Relaxed structures: HgZn3STe3

In HgZn3STe3, every S atom was replaced by O or Se. Each began in the structure of HgZn3STe3, and the atoms and the lattice relaxed within its symmetry.

HgZn3STe3 (R3m), relaxed in N12 (VASP):
{"group": "R3m", "cell": {"a": 4.263, "c": 42.01}, "sites": [["Hg", "3a", 0, 0, 0.6246], ["S", "3a", 0, 0, 0.0644], ["Te", "3a", 0, 0, 0.321], ["Te", "3a", 0, 0, 0.5586], ["Te", "3a", 0, 0, 0.8081], ["Zn", "3a", 0, 0, 0.1195], ["Zn", "3a", 0, 0, 0.3833], ["Zn", "3a", 0, 0, 0.8705]]}

HgZn3STe3 (R3m), relaxed in r2SCAN+D3(BJ)-ATM (our DFT code):
{"group": "R3m", "cell": {"a": 4.254, "c": 42.036}, "sites": [["Hg", "3a", 0, 0, 0.3756], ["S", "3a", 0, 0, 0.9358], ["Te", "3a", 0, 0, 0.1919], ["Te", "3a", 0, 0, 0.4413], ["Te", "3a", 0, 0, 0.6787], ["Zn", "3a", 0, 0, 0.1296], ["Zn", "3a", 0, 0, 0.6164], ["Zn", "3a", 0, 0, 0.8807]]}

HgZn3OTe3 (R3m), unstable to distortion according to a learned potential, relaxed in PBEsol (our DFT code):
{"group": "R3m", "cell": {"a": 4.145, "c": 40.514}, "sites": [["Hg", "3a", 0, 0, 0.374], ["O", "3a", 0, 0, 0.9351], ["Te", "3a", 0, 0, 0.196], ["Te", "3a", 0, 0, 0.4413], ["Te", "3a", 0, 0, 0.6738], ["Zn", "3a", 0, 0, 0.1322], ["Zn", "3a", 0, 0, 0.6096], ["Zn", "3a", 0, 0, 0.888]]}

HgZn3OTe3 (R3m), unstable to distortion according to a learned potential, relaxed in r2SCAN+D3(BJ)-ATM (our DFT code):
{"group": "R3m", "cell": {"a": 4.164, "c": 40.577}, "sites": [["Hg", "3a", 0, 0, 0.374], ["O", "3a", 0, 0, 0.9348], ["Te", "3a", 0, 0, 0.196], ["Te", "3a", 0, 0, 0.4414], ["Te", "3a", 0, 0, 0.6737], ["Zn", "3a", 0, 0, 0.1321], ["Zn", "3a", 0, 0, 0.6101], ["Zn", "3a", 0, 0, 0.8879]]}

HgZn3OTe3 (R3m), unstable to distortion according to a learned potential, relaxed in HSE06 (our DFT code):
{"group": "R3m", "cell": {"a": 4.215, "c": 40.658}, "sites": [["Hg", "3a", 0, 0, 0.6267], ["O", "3a", 0, 0, 0.0653], ["Te", "3a", 0, 0, 0.3253], ["Te", "3a", 0, 0, 0.5591], ["Te", "3a", 0, 0, 0.804], ["Zn", "3a", 0, 0, 0.1122], ["Zn", "3a", 0, 0, 0.3889], ["Zn", "3a", 0, 0, 0.8685]]}

HgZn3SeTe3 (R3m), relaxed in r2SCAN (our DFT code):
{"group": "R3m", "cell": {"a": 4.321, "c": 42.589}, "sites": [["Hg", "3a", 0, 0, 0.3759], ["Se", "3a", 0, 0, 0.936], ["Te", "3a", 0, 0, 0.1907], ["Te", "3a", 0, 0, 0.4413], ["Te", "3a", 0, 0, 0.6804], ["Zn", "3a", 0, 0, 0.1287], ["Zn", "3a", 0, 0, 0.6186], ["Zn", "3a", 0, 0, 0.8784]]}

HgZn3SeTe3 (R3m), relaxed in PBEsol (our DFT code):
{"group": "R3m", "cell": {"a": 4.289, "c": 42.23}, "sites": [["Hg", "3a", 0, 0, 0.3759], ["Se", "3a", 0, 0, 0.9362], ["Te", "3a", 0, 0, 0.1907], ["Te", "3a", 0, 0, 0.4413], ["Te", "3a", 0, 0, 0.6805], ["Zn", "3a", 0, 0, 0.1286], ["Zn", "3a", 0, 0, 0.6184], ["Zn", "3a", 0, 0, 0.8784]]}

HgZn3SeTe3 (R3m), relaxed in N12 (VASP):
{"group": "R3m", "cell": {"a": 4.311, "c": 42.419}, "sites": [["Hg", "3a", 0, 0, 0.3758], ["Se", "3a", 0, 0, 0.9359], ["Te", "3a", 0, 0, 0.1907], ["Te", "3a", 0, 0, 0.4414], ["Te", "3a", 0, 0, 0.6806], ["Zn", "3a", 0, 0, 0.1287], ["Zn", "3a", 0, 0, 0.6187], ["Zn", "3a", 0, 0, 0.8782]]}

HgZn3SeTe3 (R3m), relaxed in r2SCAN+D3(BJ)-ATM (our DFT code):
{"group": "R3m", "cell": {"a": 4.299, "c": 42.417}, "sites": [["Hg", "3a", 0, 0, 0.376], ["Se", "3a", 0, 0, 0.936], ["Te", "3a", 0, 0, 0.1907], ["Te", "3a", 0, 0, 0.4414], ["Te", "3a", 0, 0, 0.6803], ["Zn", "3a", 0, 0, 0.1287], ["Zn", "3a", 0, 0, 0.6185], ["Zn", "3a", 0, 0, 0.8784]]}

HgZn3SeTe3 (R3m), relaxed in HSE06 (our DFT code):
{"group": "R3m", "cell": {"a": 4.342, "c": 42.675}, "sites": [["Hg", "3a", 0, 0, 0.3755], ["Se", "3a", 0, 0, 0.9362], ["Te", "3a", 0, 0, 0.1906], ["Te", "3a", 0, 0, 0.4409], ["Te", "3a", 0, 0, 0.681], ["Zn", "3a", 0, 0, 0.1284], ["Zn", "3a", 0, 0, 0.6189], ["Zn", "3a", 0, 0, 0.8784]]}

HgZn3SeTe3 (R3m), held on the lattice of HgZn3STe3, relaxed in r2SCAN (our DFT code):
{"group": "R3m", "cell": {"a": 4.276, "c": 42.198}, "sites": [["Hg", "3a", 0, 0, 0.6239], ["Se", "3a", 0, 0, 0.0639], ["Te", "3a", 0, 0, 0.3198], ["Te", "3a", 0, 0, 0.5586], ["Te", "3a", 0, 0, 0.8093], ["Zn", "3a", 0, 0, 0.1216], ["Zn", "3a", 0, 0, 0.3817], ["Zn", "3a", 0, 0, 0.8712]]}

HgZn3SeTe3 (R3m), held on the lattice of HgZn3STe3, relaxed in PBEsol (our DFT code):
{"group": "R3m", "cell": {"a": 4.242, "c": 41.87}, "sites": [["Hg", "3a", 0, 0, 0.6239], ["Se", "3a", 0, 0, 0.0638], ["Te", "3a", 0, 0, 0.3198], ["Te", "3a", 0, 0, 0.5586], ["Te", "3a", 0, 0, 0.8093], ["Zn", "3a", 0, 0, 0.1216], ["Zn", "3a", 0, 0, 0.3818], ["Zn", "3a", 0, 0, 0.8713]]}

HgZn3SeTe3 (R3m), held on the lattice of HgZn3STe3, relaxed in r2SCAN+D3(BJ)-ATM (our DFT code):
{"group": "R3m", "cell": {"a": 4.254, "c": 42.035}, "sites": [["Hg", "3a", 0, 0, 0.3762], ["Se", "3a", 0, 0, 0.9361], ["Te", "3a", 0, 0, 0.1907], ["Te", "3a", 0, 0, 0.4415], ["Te", "3a", 0, 0, 0.6801], ["Zn", "3a", 0, 0, 0.1288], ["Zn", "3a", 0, 0, 0.6182], ["Zn", "3a", 0, 0, 0.8784]]}

HgZn3SeTe3 (R3m), held on the lattice of HgZn3STe3, relaxed in HSE06 (our DFT code):
{"group": "R3m", "cell": {"a": 4.297, "c": 42.282}, "sites": [["Hg", "3a", 0, 0, 0.6243], ["Se", "3a", 0, 0, 0.0637], ["Te", "3a", 0, 0, 0.3192], ["Te", "3a", 0, 0, 0.559], ["Te", "3a", 0, 0, 0.8094], ["Zn", "3a", 0, 0, 0.1216], ["Zn", "3a", 0, 0, 0.3814], ["Zn", "3a", 0, 0, 0.8715]]}
